Relaxed structures: V2Cr2GaSe8

One point defect at a time was put into V2Cr2GaSe8: Cr vacancy; Se vacancy (next to 2 Cr and 1 V). The perfect cell has 26 atoms. Its lattice was held, and the atoms relaxed.

A neutral Cr vacancy in V2Cr2GaSe8 (Imm2), 26-atom cell, spin-polarized, relaxed in r2SCAN:
25
Lattice="-7.3093 0 0 0 -7.3675 0 0 0 10.3565" pbc="T T T"
Cr -3.655 -1.947 1.183
Cr -3.655 -5.432 1.291
Se -5.431 -3.692 1.293
Se -1.878 -3.692 1.293
Se -5.346 -0.02 1.436
Se -1.964 -0.02 1.436
Se 0 -5.636 3.816
Se -3.655 -1.655 3.757
Se -3.655 -5.678 3.87
Se 0 -1.871 3.883
V -5.758 -0.024 4.171
V -1.551 -0.024 4.171
Ga -3.655 -3.564 5.284
Cr 0 -1.771 6.375
Se -5.498 -0.032 6.424
Se -1.811 -0.032 6.424
Se -5.641 -3.696 6.602
Se -1.668 -3.696 6.602
Se 0 -5.304 9.006
Se 0 -1.949 8.966
Se -3.655 -1.831 9.04
Se -3.655 -5.516 9.104
V -5.249 -3.675 9.218
V -2.061 -3.675 9.218
Ga 0 -7.271 10.355

A neutral Cr vacancy in V2Cr2GaSe8 (Imm2), 26-atom cell, spin-polarized, relaxed in PBEsol:
25
Lattice="-7.0144 0 0 0 -7.2447 0 0 0 9.9073" pbc="T T T"
Cr -3.507 -1.965 1.049
Cr -3.507 -5.308 1.099
Se -5.275 -3.62 1.345
Se -1.739 -3.62 1.345
Se -5.082 -0.016 1.358
Se -1.932 -0.016 1.358
Se -3.507 -5.596 3.649
Se -3.507 -1.604 3.558
Se 0 -5.469 3.684
Se 0 -1.881 3.66
V -5.531 -0.019 3.997
V -1.483 -0.019 3.997
Ga -3.507 -3.514 5.023
Cr 0 -1.687 6.077
Se -5.245 -0.032 6.248
Se -1.769 -0.032 6.248
Se -5.461 -3.647 6.344
Se -1.553 -3.647 6.344
Se -3.507 -5.509 8.572
Se 0 -5.167 8.615
Se 0 -2.002 8.594
Se -3.507 -1.732 8.557
V -4.939 -3.62 8.914
V -2.075 -3.62 8.914
Ga 0 -7.164 9.847

A neutral Se vacancy (next to 2 Cr and 1 V) in V2Cr2GaSe8 (Imm2), 26-atom cell, spin-polarized, relaxed in r2SCAN:
25
Lattice="-7.3093 0 0 0 -7.3675 0 0 0 10.3565" pbc="T T T"
Cr -3.541 -5.497 1.238
Cr -3.541 -1.87 1.238
Se -1.89 -3.684 1.292
Se -5.338 0 1.42
Se -1.839 0 1.435
Se -3.657 -5.693 3.802
Se -3.657 -1.675 3.802
Se -7.305 -5.512 3.927
Se -7.305 -1.855 3.927
V -5.726 0 4.063
V -1.576 0 4.072
Ga -3.627 -3.684 5.138
Cr -0.014 -5.645 6.436
Cr -0.014 -1.722 6.436
Se -5.621 -3.684 6.518
Se -5.55 0 6.507
Se -1.788 0 6.51
Se -1.707 -3.684 6.607
Se -0.029 -5.328 9
V -5.272 -3.684 9.007
Se -0.029 -2.039 9
Se -3.723 -5.559 9.134
Se -3.723 -1.808 9.134
V -2.167 -3.684 9.199
Ga -7.245 0 10.295

A neutral Se vacancy (next to 2 Cr and 1 V) in V2Cr2GaSe8 (Imm2), 26-atom cell, spin-polarized, relaxed in PBEsol:
25
Lattice="-7.0144 0 0 0 -7.2447 0 0 0 9.9073" pbc="T T T"
Cr -3.362 -5.369 1.158
Cr -3.362 -1.875 1.158
Se -1.708 -3.622 1.354
Se -5.062 0 1.416
Se -1.78 0 1.456
Se -3.507 -5.662 3.673
Se -7.005 -5.349 3.665
Se -7.005 -1.895 3.665
Se -3.507 -1.582 3.673
V -5.61 0 4.027
V -1.391 0 4.029
Ga -3.499 -3.622 4.932
Cr -0.034 -5.788 5.983
Cr -0.034 -1.457 5.983
Se -5.545 -3.622 6.192
Se -1.542 -3.622 6.317
Se -1.856 0 6.346
Se -5.222 0 6.356
Se -0.062 -5.25 8.51
Se -0.062 -1.995 8.51
V -5.087 -3.622 8.63
Se -3.559 -5.494 8.659
Se -3.559 -1.751 8.659
V -2.114 -3.622 8.921
Ga -6.942 0 9.829
